TaSn3S7Se (P3m1)

This crystal was derived from VSn3S7Se (P3m1; itself made from SnS2 by substitution) by replacing V by Ti, then replacing Ti by Ta.

Method
The geometry is from r2SCAN+rVV10 (VASP, 450 eV cutoff) under symmetry constraints. Values from rev-vdW-DF2 (VASP) follow a separate relaxation.

Computing times, on virtual CPUs of a shared Intel Xeon server
Method | k-points | One run
r2SCAN+rVV10 (VASP) | 10×10×2 | 7.9 min on 12 CPUs
rev-vdW-DF2 (VASP) | 10×10×2 | 3.8 min on 8 CPUs
One run is the wall time to compute the 12-atom cell from scratch, at fixed geometry with those k-points, plus any analysis of its bands, orbitals and charges, which differs between methods.

The formation energy's elemental references include the S8 molecule. The density of states is a broadened average over interpolated bands, and can be 20% or more from the value at the Fermi level itself.

Properties
Property | Method and value
Formation energy (eV/atom) | r2SCAN+rVV10 gives −0.685, rev-vdW-DF2 gives −0.609
Volume per atom (Å³) | r2SCAN+rVV10 gives 22.67, rev-vdW-DF2 gives 22.60
Density of states within 0.4 eV of E_F (states/eV per atom) | r2SCAN+rVV10 gives 0.18, rev-vdW-DF2 gives 0.21

It has no band gap in r2SCAN+rVV10, and the states at the Fermi level are mainly Ta d.

Structure
The crystal is trigonal, P3m1 (No. 156), with a = 3.611 Å, c = 24.088 Å. Its sites are S 1a (0, 0, 0.3719), 1c (2/3, 1/3, 0.1253), 1b (1/3, 2/3, 0.0079), 1b (1/3, 2/3, 0.2489), 1c (2/3, 1/3, 0.6219), 1b (1/3, 2/3, 0.4988), 1b (1/3, 2/3, 0.7487); Ta 1a (0, 0, 0.0666); Se 1a (0, 0, 0.8786); Sn 1c (2/3, 1/3, 0.3105), 1c (2/3, 1/3, 0.8105), 1a (0, 0, 0.5604).